Relaxed structures: Cu

The crystal structure of Cu was changed from P63/mmc to I4/mmm, Cmcm or fcc. The composition was held, and the atoms and the lattice relaxed within each structure's symmetry.

Cu (I4/mmm), unstable to distortion according to a learned potential, relaxed in r2SCAN (VASP):
{"group": "I4/mmm", "cell": {"a": 2.911, "c": 2.72}, "sites": [["Cu", "2a", 0, 0, 0]]}

Cu (Cmcm), unstable to distortion according to a learned potential, relaxed in r2SCAN (VASP):
{"group": "Cmcm", "cell": {"a": 2.441, "b": 7.952, "c": 2.483}, "sites": [["Cu", "4c", 0, 0.1338, 0.75]]}

Cu (Cmcm), unstable to distortion according to a learned potential, relaxed in PBE (VASP):
{"group": "Cmcm", "cell": {"a": 2.48, "b": 8.061, "c": 2.522}, "sites": [["Cu", "4c", 0, 0.1341, 0.75]]}
